Relaxed structures: Ti5Si

Hydrostatic pressure was applied to Ti5Si. The atoms and the lattice relaxed at each pressure.

Ti5Si (R32), relaxed in r2SCAN (VASP):
{"group": "R32", "cell": {"a": 5.036, "c": 13.269}, "sites": [["Si", "3b", 0, 0, 0.5], ["Ti", "6c", 0, 0, 0.151], ["Ti", "9d", 0, 0.6039, 0]]}

Ti5Si (R32), at 2.5 GPa, relaxed in r2SCAN (VASP):
{"group": "R32", "cell": {"a": 5.001, "c": 13.202}, "sites": [["Si", "3b", 0, 0, 0.5], ["Ti", "6c", 0, 0, 0.1511], ["Ti", "9d", 0, 0.6046, 0]]}

Ti5Si (R32), at 2.5 GPa, relaxed in PBEsol (VASP):
{"group": "R32", "cell": {"a": 4.938, "c": 13.127}, "sites": [["Si", "3b", 0, 0, 0.5], ["Ti", "6c", 0, 0, 0.1512], ["Ti", "9d", 0, 0.6053, 0]]}

Ti5Si (R32), at 5 GPa, relaxed in r2SCAN (VASP):
{"group": "R32", "cell": {"a": 4.968, "c": 13.143}, "sites": [["Si", "3b", 0, 0, 0.5], ["Ti", "6c", 0, 0, 0.151], ["Ti", "9d", 0, 0.6052, 0]]}

Ti5Si (R32), at 5 GPa, relaxed in PBEsol (VASP):
{"group": "R32", "cell": {"a": 4.906, "c": 13.072}, "sites": [["Si", "3b", 0, 0, 0.5], ["Ti", "6c", 0, 0, 0.1511], ["Ti", "9d", 0, 0.6058, 0]]}

Ti5Si (R32), at 7.5 GPa, relaxed in r2SCAN (VASP):
{"group": "R32", "cell": {"a": 4.937, "c": 13.088}, "sites": [["Si", "3b", 0, 0, 0.5], ["Ti", "6c", 0, 0, 0.151], ["Ti", "9d", 0, 0.6056, 0]]}

Ti5Si (R32), at 7.5 GPa, relaxed in PBEsol (VASP):
{"group": "R32", "cell": {"a": 4.875, "c": 13.02}, "sites": [["Si", "3b", 0, 0, 0.5], ["Ti", "6c", 0, 0, 0.1511], ["Ti", "9d", 0, 0.6062, 0]]}
